Relaxed structures: LiTiPO5

One point defect at a time was put into LiTiPO5: Li vacancy; O vacancy (site 1 of 4). The perfect cell has 32 atoms. Its lattice was held, and the atoms relaxed.

LiTiPO5 (Pnma), relaxed in LDA:
{"group": "Pnma", "cell": {"a": 7.257, "b": 6.338, "c": 7.143}, "sites": [["Li", "4a", 0, 0, 0], ["O", "4c", 0.0505, 0.25, 0.4854], ["O", "4c", 0.1093, 0.75, 0.1583], ["O", "4c", 0.2024, 0.25, 0.0041], ["O", "8d", 0.1279, 0.5552, 0.7577], ["P", "4c", 0.1266, 0.75, 0.6316], ["Ti", "4c", 0.1624, 0.25, 0.7227]]}

A neutral Li vacancy in LiTiPO5 (Pnma), 32-atom cell, relaxed in LDA:
{"group": "P-1", "cell": {"a": 6.338, "b": 7.143, "c": 7.257, "alpha": 90.0, "beta": 90.0, "gamma": 90.0}, "sites": [["Li", "1d", 0.5, 0, 0], ["Li", "1g", 0, 0.5, 0.5], ["Li", "1h", 0.5, 0.5, 0.5], ["O", "2i", 0.0546, 0.2507, 0.8729], ["O", "2i", 0.0563, 0.2562, 0.3673], ["O", "2i", 0.245, 0.6646, 0.3899], ["O", "2i", 0.2462, 0.0188, 0.5555], ["O", "2i", 0.2505, 0.4982, 0.7011], ["O", "2i", 0.2536, 0.4884, 0.0516], ["O", "2i", 0.2678, 0.0045, 0.2079], ["O", "2i", 0.2704, 0.833, 0.8906], ["O", "2i", 0.4444, 0.2456, 0.8696], ["O", "2i", 0.4458, 0.2607, 0.3823], ["P", "2i", 0.2517, 0.3732, 0.8744], ["P", "2i", 0.253, 0.1319, 0.376], ["Ti", "2i", 0.2423, 0.7338, 0.1596], ["Ti", "2i", 0.2495, 0.7775, 0.6622]]}

A neutral O vacancy (site 1 of 4) in LiTiPO5 (Pnma), 32-atom cell, relaxed in LDA:
31
Lattice="0 6.338 0 0 0 7.1429 7.2571 0 0" pbc="T T T"
O 1.462 1.603 0.035
Li 7.255 3.166 0
O 3.991 1.557 0.107
P 2.705 1.592 0.945
O 0.792 4.705 1.121
Ti 2.464 4.763 1.537
O 6.358 0.326 1.738
O 2.664 0.361 1.846
O 2.729 2.825 1.843
O 6.281 2.785 1.787
Ti 6.069 4.731 1.956
O 4.415 4.785 2.448
P 6.347 1.537 2.662
Li 3.593 0.053 3.497
O 0.383 1.559 3.487
O 5.113 1.46 3.595
Li 3.604 3.291 3.572
O 2.17 4.762 3.597
O 6.894 4.732 3.67
P 0.924 4.73 4.498
O 2.88 1.447 4.772
Ti 1.184 1.54 5.185
O 4.564 3.578 5.313
O 0.962 3.48 5.385
O 0.915 5.953 5.422
Ti 4.785 1.727 5.562
O 6.452 1.549 5.995
P 4.574 4.968 6.131
O 3.28 4.808 7.025
O 5.796 4.757 7.126
Li 7.21 6.291 7.128
